Relaxed structures: W2Se3Te

In W2Se3Te at 4 GPa, every W atom was replaced by Nb, Mo or Re. Each began in the structure of W2Se3Te, and the atoms and the lattice relaxed at 4 GPa within its symmetry.

Nb2Se3Te (P3m1), at 4 GPa, relaxed in rev-vdW-DF2 (VASP):
{"group": "P3m1", "cell": {"a": 3.44, "c": 12.607}, "sites": [["Nb", "1b", "1/3", "2/3", 0.7551], ["Nb", "1c", "2/3", "1/3", 0.2362], ["Se", "1b", "1/3", "2/3", 0.1069], ["Se", "1c", "2/3", "1/3", 0.6227], ["Se", "1c", "2/3", "1/3", 0.8876], ["Te", "1b", "1/3", "2/3", 0.3915]]}

Mo2Se3Te (P3m1), at 4 GPa, relaxed in rev-vdW-DF2 (VASP):
{"group": "P3m1", "cell": {"a": 3.313, "c": 12.712}, "sites": [["Mo", "1b", "1/3", "2/3", 0.7545], ["Mo", "1c", "2/3", "1/3", 0.2387], ["Se", "1b", "1/3", "2/3", 0.1091], ["Se", "1c", "2/3", "1/3", 0.6238], ["Se", "1c", "2/3", "1/3", 0.8854], ["Te", "1b", "1/3", "2/3", 0.3884]]}

Re2Se3Te (P3m1), at 4 GPa, relaxed in rev-vdW-DF2 (VASP):
{"group": "P3m1", "cell": {"a": 3.263, "c": 12.78}, "sites": [["Re", "1b", "1/3", "2/3", 0.7552], ["Re", "1c", "2/3", "1/3", 0.2355], ["Se", "1b", "1/3", "2/3", 0.1071], ["Se", "1c", "2/3", "1/3", 0.6231], ["Se", "1c", "2/3", "1/3", 0.8866], ["Te", "1b", "1/3", "2/3", 0.3924]]}
